Relaxed structures: Sn4Ge7Si

One point defect at a time was put into Sn4Ge7Si: Ge-on-Sn antisite (site 1 of 4); Sn vacancy (site 2 of 4); Sn vacancy (site 3 of 4). The perfect cell has 36 atoms. Its lattice was held, and the atoms relaxed.

Sn4Ge7Si (P3m1), relaxed in r2SCAN (VASP):
{"group": "P3m1", "cell": {"a": 4.201, "c": 20.831}, "sites": [["Ge", "1b", "1/3", "2/3", 0.1792], ["Ge", "1b", "1/3", "2/3", 0.8674], ["Ge", "1b", "1/3", "2/3", 0.9863], ["Ge", "1c", "2/3", "1/3", 0.0231], ["Ge", "1c", "2/3", "1/3", 0.1425], ["Ge", "1c", "2/3", "1/3", 0.4662], ["Ge", "1c", "2/3", "1/3", 0.6946], ["Si", "1c", "2/3", "1/3", 0.3505], ["Sn", "1b", "1/3", "2/3", 0.3071], ["Sn", "1b", "1/3", "2/3", 0.5126], ["Sn", "1b", "1/3", "2/3", 0.6487], ["Sn", "1c", "2/3", "1/3", 0.8217]]}

Sn4Ge7Si (P3m1), relaxed in PBEsol (GPAW):
{"group": "P3m1", "cell": {"a": 4.193, "c": 20.774}, "sites": [["Ge", "1b", "1/3", "2/3", 0.0135], ["Ge", "1b", "1/3", "2/3", 0.1328], ["Ge", "1b", "1/3", "2/3", 0.8207], ["Ge", "1c", "2/3", "1/3", 0.3056], ["Ge", "1c", "2/3", "1/3", 0.5334], ["Ge", "1c", "2/3", "1/3", 0.8573], ["Ge", "1c", "2/3", "1/3", 0.977], ["Si", "1c", "2/3", "1/3", 0.6497], ["Sn", "1b", "1/3", "2/3", 0.3515], ["Sn", "1b", "1/3", "2/3", 0.4871], ["Sn", "1b", "1/3", "2/3", 0.6929], ["Sn", "1c", "2/3", "1/3", 0.1786]]}

A neutral Ge-on-Sn antisite (site 1 of 4) in Sn4Ge7Si (P3m1), 36-atom cell, relaxed in r2SCAN (VASP):
{"group": "P31m", "cell": {"a": 7.276, "c": 20.831}, "sites": [["Ge", "1a", 0, 0, 0.177], ["Ge", "1a", 0, 0, 0.2975], ["Ge", "1a", 0, 0, 0.5346], ["Ge", "1a", 0, 0, 0.8572], ["Ge", "1a", 0, 0, 0.9766], ["Ge", "2b", "1/3", "2/3", 0.3054], ["Ge", "2b", "1/3", "2/3", 0.5322], ["Ge", "2b", "1/3", "2/3", 0.8593], ["Ge", "2b", "1/3", "2/3", 0.9794], ["Ge", "3c", 0, 0.3173, 0.1352], ["Ge", "3c", 0, 0.3299, 0.0156], ["Ge", "3c", 0, 0.3345, 0.8214], ["Si", "1a", 0, 0, 0.6503], ["Si", "2b", "1/3", "2/3", 0.6484], ["Sn", "2b", "1/3", "2/3", 0.1784], ["Sn", "3c", 0, 0.3288, 0.3491], ["Sn", "3c", 0, 0.3307, 0.4859], ["Sn", "3c", 0, 0.3347, 0.693]]}

A neutral Ge-on-Sn antisite (site 1 of 4) in Sn4Ge7Si (P3m1), 36-atom cell, relaxed in PBEsol (GPAW):
{"group": "P31m", "cell": {"a": 7.262, "c": 20.774}, "sites": [["Ge", "1a", 0, 0, 0.1773], ["Ge", "1a", 0, 0, 0.2979], ["Ge", "1a", 0, 0, 0.5344], ["Ge", "1a", 0, 0, 0.8569], ["Ge", "1a", 0, 0, 0.9766], ["Ge", "2b", "1/3", "2/3", 0.3056], ["Ge", "2b", "1/3", "2/3", 0.5317], ["Ge", "2b", "1/3", "2/3", 0.8591], ["Ge", "2b", "1/3", "2/3", 0.9795], ["Ge", "3c", 0, 0.3179, 0.1354], ["Ge", "3c", 0, 0.3302, 0.0155], ["Ge", "3c", 0, 0.3346, 0.8213], ["Si", "1a", 0, 0, 0.6507], ["Si", "2b", "1/3", "2/3", 0.6484], ["Sn", "2b", "1/3", "2/3", 0.1786], ["Sn", "3c", 0, 0.3288, 0.3494], ["Sn", "3c", 0, 0.3306, 0.4856], ["Sn", "3c", 0, 0.3349, 0.6929]]}

A neutral Sn vacancy (site 2 of 4) in Sn4Ge7Si (P3m1), 36-atom cell, relaxed in r2SCAN (VASP):
{"group": "P31m", "cell": {"a": 7.276, "c": 20.831}, "sites": [["Ge", "1a", 0, 0, 0.0125], ["Ge", "1a", 0, 0, 0.1308], ["Ge", "1a", 0, 0, 0.8215], ["Ge", "2b", "1/3", "2/3", 0.0182], ["Ge", "2b", "1/3", "2/3", 0.139], ["Ge", "2b", "1/3", "2/3", 0.8199], ["Ge", "3c", 0, 0.6644, 0.9785], ["Ge", "3c", 0, 0.6651, 0.8577], ["Ge", "3c", 0, 0.6784, 0.53], ["Ge", "3c", 0, 0.7429, 0.3146], ["Si", "3c", 0, 0.669, 0.6458], ["Sn", "1a", 0, 0, 0.465], ["Sn", "1a", 0, 0, 0.6925], ["Sn", "2b", "1/3", "2/3", 0.344], ["Sn", "2b", "1/3", "2/3", 0.4826], ["Sn", "2b", "1/3", "2/3", 0.6904], ["Sn", "3c", 0, 0.6755, 0.186]]}

A neutral Sn vacancy (site 2 of 4) in Sn4Ge7Si (P3m1), 36-atom cell, relaxed in PBEsol (GPAW):
{"group": "P31m", "cell": {"a": 7.262, "c": 20.774}, "sites": [["Ge", "1a", 0, 0, 0.0122], ["Ge", "1a", 0, 0, 0.1313], ["Ge", "1a", 0, 0, 0.8222], ["Ge", "2b", "1/3", "2/3", 0.0191], ["Ge", "2b", "1/3", "2/3", 0.1407], ["Ge", "2b", "1/3", "2/3", 0.8194], ["Ge", "3c", 0, 0.6636, 0.9793], ["Ge", "3c", 0, 0.6645, 0.8577], ["Ge", "3c", 0, 0.683, 0.5282], ["Ge", "3c", 0, 0.7513, 0.3171], ["Si", "3c", 0, 0.6702, 0.6448], ["Sn", "1a", 0, 0, 0.4584], ["Sn", "1a", 0, 0, 0.693], ["Sn", "2b", "1/3", "2/3", 0.3427], ["Sn", "2b", "1/3", "2/3", 0.4814], ["Sn", "2b", "1/3", "2/3", 0.6894], ["Sn", "3c", 0, 0.6766, 0.1883]]}

A neutral Sn vacancy (site 3 of 4) in Sn4Ge7Si (P3m1), 36-atom cell, relaxed in r2SCAN (VASP):
{"group": "P31m", "cell": {"a": 7.276, "c": 20.831}, "sites": [["Ge", "1a", 0, 0, 0.0123], ["Ge", "1a", 0, 0, 0.1317], ["Ge", "1a", 0, 0, 0.8218], ["Ge", "2b", "1/3", "2/3", 0.0145], ["Ge", "2b", "1/3", "2/3", 0.1343], ["Ge", "2b", "1/3", "2/3", 0.8163], ["Ge", "3c", 0, 0.6643, 0.8555], ["Ge", "3c", 0, 0.6648, 0.9761], ["Ge", "3c", 0, 0.6806, 0.3098], ["Ge", "3c", 0, 0.7361, 0.5264], ["Si", "3c", 0, 0.6748, 0.643], ["Sn", "1a", 0, 0, 0.3749], ["Sn", "1a", 0, 0, 0.6941], ["Sn", "2b", "1/3", "2/3", 0.3551], ["Sn", "2b", "1/3", "2/3", 0.4935], ["Sn", "2b", "1/3", "2/3", 0.6858], ["Sn", "3c", 0, 0.6695, 0.1821]]}

A neutral Sn vacancy (site 3 of 4) in Sn4Ge7Si (P3m1), 36-atom cell, relaxed in PBEsol (GPAW):
{"group": "P31m", "cell": {"a": 7.262, "c": 20.774}, "sites": [["Ge", "1a", 0, 0, 0.0113], ["Ge", "1a", 0, 0, 0.1313], ["Ge", "1a", 0, 0, 0.8217], ["Ge", "2b", "1/3", "2/3", 0.0148], ["Ge", "2b", "1/3", "2/3", 0.1356], ["Ge", "2b", "1/3", "2/3", 0.815], ["Ge", "3c", 0, 0.6635, 0.8546], ["Ge", "3c", 0, 0.6642, 0.976], ["Ge", "3c", 0, 0.6871, 0.3118], ["Ge", "3c", 0, 0.7455, 0.5235], ["Si", "3c", 0, 0.6762, 0.6408], ["Sn", "1a", 0, 0, 0.3833], ["Sn", "1a", 0, 0, 0.6937], ["Sn", "2b", "1/3", "2/3", 0.356], ["Sn", "2b", "1/3", "2/3", 0.4946], ["Sn", "2b", "1/3", "2/3", 0.684], ["Sn", "3c", 0, 0.6712, 0.1838]]}
